Relaxed structures from a DFT study of Rh on B's site in BN (P63/mmc)

They can include metastable forms and reference structures, such as a clean host or a free molecule. Learned potentials proposed many of the starting structures, and made any amorphous part.

A periodic cell (B47N48Rh, charge -3, atomic moments summing to 0.8 μB), relaxed in r2SCAN+rVV10:
96
Lattice="3.7508 -6.4965 6.5286 -7.5016 0 6.5286 -5.001 -8.662 0" pbc="T T T"
N -2.5 -5.747 1.341
B -3.78 -5.016 1.403
B -3.763 -9.285 1.535
B -1.274 -5.041 1.489
N -1.264 -3.594 1.521
B -2.519 -2.871 1.49
B -0.014 -2.855 1.532
N -2.54 -1.445 1.516
N -0.022 -1.44 1.452
B -1.282 -0.719 1.562
N -6.331 -8.001 1.752
Rh -4.451 -7.426 2.478
B -3.713 -7.962 4.435
N -4.997 -7.19 4.631
B -6.248 -7.919 4.749
B -4.986 -5.747 4.713
B -1.238 -7.915 4.846
N -7.491 -7.193 4.836
N -2.468 -7.194 4.778
B -7.491 -5.75 4.808
B -2.481 -5.768 4.818
N -6.238 -5.026 4.781
N -3.732 -5.026 4.795
B -6.239 -3.582 4.828
B -3.739 -3.585 4.845
N -4.991 -11.532 4.932
B -7.494 -10.072 4.909
B -4.976 -10.084 4.881
B -2.497 -10.094 4.891
N -6.238 -9.36 4.857
N -3.735 -9.388 4.86
N -1.235 -9.365 4.868
N 0.02 -7.194 4.908
B 0.021 -5.751 4.915
N -1.234 -5.03 4.89
B -1.237 -3.587 4.903
N -4.988 -2.863 4.854
N -2.488 -2.86 4.893
B -3.735 -12.252 4.952
N -2.488 -11.536 4.952
N -8.741 -9.355 4.982
B -8.758 -7.9 4.977
N 1.264 -5.031 4.951
B -5.005 -1.411 4.985
N -9.979 -7.186 5.108
N -6.238 -0.716 5.104
N -11.055 -8.052 7.23
B -10.031 -7.239 7.92
N -1.259 -12.155 7.985
N -0.013 -10.061 7.998
B -2.487 -11.528 8.087
N -2.529 -10.063 8.086
B -3.768 -9.36 8.135
B -1.271 -9.36 8.061
N -1.28 -7.916 8.112
B -2.523 -7.197 8.147
B -0.022 -7.204 8.101
N -7.512 -5.761 8.119
N -0.031 -5.763 8.138
B -3.738 -13.725 8.206
N -6.263 -12.26 8.216
N -3.758 -12.258 8.195
B -4.997 -11.548 8.2
N -5.014 -10.094 8.182
B -6.261 -9.377 8.22
N -8.75 -7.93 8.222
N -6.262 -7.93 8.21
N -3.776 -7.915 8.159
B -7.522 -7.209 8.195
B -5.021 -7.199 8.188
N -5.019 -5.757 8.194
N -2.525 -5.755 8.174
B -6.271 -5.031 8.159
B -3.769 -5.032 8.211
B -1.266 -5.043 8.181
N -6.262 -3.593 8.15
N -3.763 -3.593 8.246
B -5.017 -2.851 8.241
B -7.51 -11.539 8.251
N -10.008 -10.089 8.289
N -7.506 -10.098 8.264
B -8.766 -9.371 8.268
N -4.987 -11.526 11.367
B -7.493 -10.091 11.433
B -4.987 -10.084 11.379
N -6.237 -9.361 11.408
N -3.737 -9.361 11.381
B -6.24 -12.265 11.511
N -7.49 -11.529 11.504
B -6.228 -7.913 11.458
B -3.721 -7.911 11.526
N -4.985 -7.196 11.526
B -8.743 -12.272 11.593
B -4.97 -5.741 11.59
N -8.751 -13.69 11.711
B -7.488 -14.422 12.153
